Relaxed structures: In3GaPSb3

One point defect at a time was put into In3GaPSb3: Ga vacancy; In-on-Ga antisite; P vacancy. The perfect cell has 32 atoms. Its lattice was held, and the atoms relaxed.

A neutral Ga vacancy in In3GaPSb3 (Amm2), 32-atom cell, relaxed in r2SCAN (VASP):
{"group": "Imm2", "cell": {"a": 8.908, "b": 17.776, "c": 12.569}, "sites": [["Ga", "2b", 0, 0.5, 0.4978], ["Ga", "4d", 0, 0.2529, 0.502], ["In", "2a", 0, 0, 0.0122], ["In", "2b", 0, 0.5, 0.0041], ["In", "4d", 0, 0.2491, 0.0125], ["In", "8e", 0.2315, 0.1196, 0.2517], ["In", "8e", 0.2424, 0.3755, 0.2347], ["P", "4d", 0, 0.124, 0.1267], ["P", "4d", 0, 0.3753, 0.1214], ["Sb", "4c", 0.2069, 0, 0.4033], ["Sb", "4c", 0.2432, 0.5, 0.3761], ["Sb", "4d", 0, 0.1179, 0.5974], ["Sb", "4d", 0, 0.3783, 0.6248], ["Sb", "8e", 0.2422, 0.2518, 0.378]]}

A neutral Ga vacancy in In3GaPSb3 (Amm2), 32-atom cell, relaxed in PBEsol (VASP):
{"group": "Imm2", "cell": {"a": 8.879, "b": 17.676, "c": 12.512}, "sites": [["Ga", "2b", 0, 0.5, 0.5017], ["Ga", "4d", 0, 0.2522, 0.4974], ["In", "2a", 0, 0, 0.9877], ["In", "2b", 0, 0.5, 0.9975], ["In", "4d", 0, 0.249, 0.9877], ["In", "8e", 0.2309, 0.1186, 0.7474], ["In", "8e", 0.2432, 0.3757, 0.7667], ["P", "4d", 0, 0.1239, 0.873], ["P", "4d", 0, 0.3755, 0.8794], ["Sb", "4c", 0.2004, 0, 0.5928], ["Sb", "4c", 0.2433, 0.5, 0.624], ["Sb", "4d", 0, 0.1141, 0.4061], ["Sb", "4d", 0, 0.3782, 0.3737], ["Sb", "8e", 0.2421, 0.2519, 0.6222]]}

A neutral In-on-Ga antisite in In3GaPSb3 (Amm2), 32-atom cell, relaxed in r2SCAN (VASP):
{"group": "Imm2", "cell": {"a": 8.908, "b": 17.776, "c": 12.569}, "sites": [["Ga", "2a", 0, 0, 0.4989], ["Ga", "4d", 0, 0.25, 0.5002], ["In", "2a", 0, 0, 0.0129], ["In", "2b", 0, 0.5, 0.0117], ["In", "2b", 0, 0.5, 0.5011], ["In", "4d", 0, 0.2498, 0.0119], ["In", "8e", 0.2333, 0.1262, 0.2461], ["In", "8e", 0.2375, 0.3742, 0.2407], ["P", "4d", 0, 0.1251, 0.1246], ["P", "4d", 0, 0.3749, 0.1234], ["Sb", "4c", 0.242, 0, 0.3794], ["Sb", "4c", 0.2473, 0, 0.8732], ["Sb", "4d", 0, 0.1251, 0.6146], ["Sb", "4d", 0, 0.3691, 0.6255], ["Sb", "8e", 0.241, 0.2515, 0.3807]]}

A neutral In-on-Ga antisite in In3GaPSb3 (Amm2), 32-atom cell, relaxed in PBEsol (VASP):
{"group": "Imm2", "cell": {"a": 8.879, "b": 17.676, "c": 12.512}, "sites": [["Ga", "2b", 0, 0.5, 0.5011], ["Ga", "4d", 0, 0.2499, 0.5], ["In", "2a", 0, 0, 0.4989], ["In", "2a", 0, 0, 0.9882], ["In", "2b", 0, 0.5, 0.9871], ["In", "4d", 0, 0.2502, 0.988], ["In", "8e", 0.2331, 0.3738, 0.7541], ["In", "8e", 0.2375, 0.1259, 0.7595], ["P", "4d", 0, 0.1251, 0.8767], ["P", "4d", 0, 0.3749, 0.8755], ["Sb", "4c", 0.2422, 0.5, 0.6205], ["Sb", "4c", 0.2472, 0.5, 0.1267], ["Sb", "4d", 0, 0.1308, 0.3741], ["Sb", "4d", 0, 0.3749, 0.3851], ["Sb", "8e", 0.2413, 0.2485, 0.6193]]}

A neutral P vacancy in In3GaPSb3 (Amm2), 32-atom cell, relaxed in r2SCAN (VASP):
{"group": "Imm2", "cell": {"a": 8.908, "b": 17.776, "c": 12.569}, "sites": [["Ga", "4d", 0, 0.1221, 0.505], ["Ga", "4d", 0, 0.3747, 0.4958], ["In", "4c", 0.1942, 0.5, 0.2148], ["In", "4c", 0.2405, 0, 0.2462], ["In", "4d", 0, 0.1196, 0.0066], ["In", "4d", 0, 0.3678, 0.0243], ["In", "8e", 0.2397, 0.2496, 0.2478], ["P", "2a", 0, 0, 0.1291], ["P", "4d", 0, 0.2422, 0.1299], ["Sb", "2a", 0, 0, 0.6272], ["Sb", "2b", 0, 0.5, 0.6154], ["Sb", "4d", 0, 0.251, 0.6168], ["Sb", "8e", 0.2391, 0.3813, 0.372], ["Sb", "8e", 0.2447, 0.1241, 0.3867]]}

A neutral P vacancy in In3GaPSb3 (Amm2), 32-atom cell, relaxed in PBEsol (VASP):
{"group": "Imm2", "cell": {"a": 8.879, "b": 17.676, "c": 12.512}, "sites": [["Ga", "4d", 0, 0.1215, 0.4982], ["Ga", "4d", 0, 0.375, 0.5059], ["In", "4c", 0.1903, 0.5, 0.7913], ["In", "4c", 0.2409, 0, 0.7529], ["In", "4d", 0, 0.1196, 0.9935], ["In", "4d", 0, 0.3745, 0.9638], ["In", "8e", 0.2402, 0.2488, 0.7525], ["P", "2a", 0, 0, 0.87], ["P", "4d", 0, 0.2421, 0.8695], ["Sb", "2a", 0, 0, 0.3735], ["Sb", "2b", 0, 0.5, 0.385], ["Sb", "4d", 0, 0.2507, 0.3846], ["Sb", "8e", 0.2396, 0.3825, 0.6302], ["Sb", "8e", 0.2498, 0.124, 0.6113]]}
